Relaxed structures: TaN

Biaxial strain was applied to TaN in the (110) plane. Positive strain is tensile. The atoms and the rest of the lattice relaxed, so that the only stress is the imposed one.

TaN (I41md), -0.5% biaxial strain in the (110) plane, relaxed in r2SCAN (our DFT code):
{"group": "Fdd2", "cell": {"a": 4.083, "b": 4.114, "c": 10.188}, "sites": [["N", "8a", 0, 0, 0.1679], ["Ta", "8a", 0, 0, 0.7495]]}

TaN (I41md), -0.5% biaxial strain in the (110) plane, relaxed in PBE (ABINIT):
{"group": "Fdd2", "cell": {"a": 4.102, "b": 4.133, "c": 10.237}, "sites": [["N", "8a", 0, 0, 0.1679], ["Ta", "8a", 0, 0, 0.7494]]}

TaN (I41md), -1% biaxial strain in the (110) plane, relaxed in r2SCAN (our DFT code):
{"group": "Fdd2", "cell": {"a": 4.062, "b": 4.124, "c": 10.136}, "sites": [["N", "8a", 0, 0, 0.1679], ["Ta", "8a", 0, 0, 0.7495]]}

TaN (I41md), -1% biaxial strain in the (110) plane, relaxed in PBE (ABINIT):
{"group": "Fdd2", "cell": {"a": 4.081, "b": 4.144, "c": 10.186}, "sites": [["N", "8a", 0, 0, 0.1679], ["Ta", "8a", 0, 0, 0.7495]]}

TaN (I41md), -1.5% biaxial strain in the (110) plane, relaxed in r2SCAN (our DFT code):
{"group": "Fdd2", "cell": {"a": 4.042, "b": 4.135, "c": 10.085}, "sites": [["N", "8a", 0, 0, 0.1678], ["Ta", "8a", 0, 0, 0.7495]]}

TaN (I41md), -1.5% biaxial strain in the (110) plane, relaxed in PBE (ABINIT):
{"group": "Fdd2", "cell": {"a": 4.061, "b": 4.155, "c": 10.134}, "sites": [["N", "8a", 0, 0, 0.1679], ["Ta", "8a", 0, 0, 0.7495]]}

TaN (I41md), -1.5% biaxial strain in the (110) plane, other dimensions held, relaxed in r2SCAN (our DFT code):
{"group": "Fdd2", "cell": {"a": 4.042, "b": 4.103, "c": 10.085}, "sites": [["N", "8a", 0, 0, 0.1678], ["Ta", "8a", 0, 0, 0.7495]]}

TaN (I41md), -1.5% biaxial strain in the (110) plane, other dimensions held, relaxed in PBE (ABINIT):
{"group": "Fdd2", "cell": {"a": 4.061, "b": 4.123, "c": 10.134}, "sites": [["N", "8a", 0, 0, 0.1678], ["Ta", "8a", 0, 0, 0.7495]]}
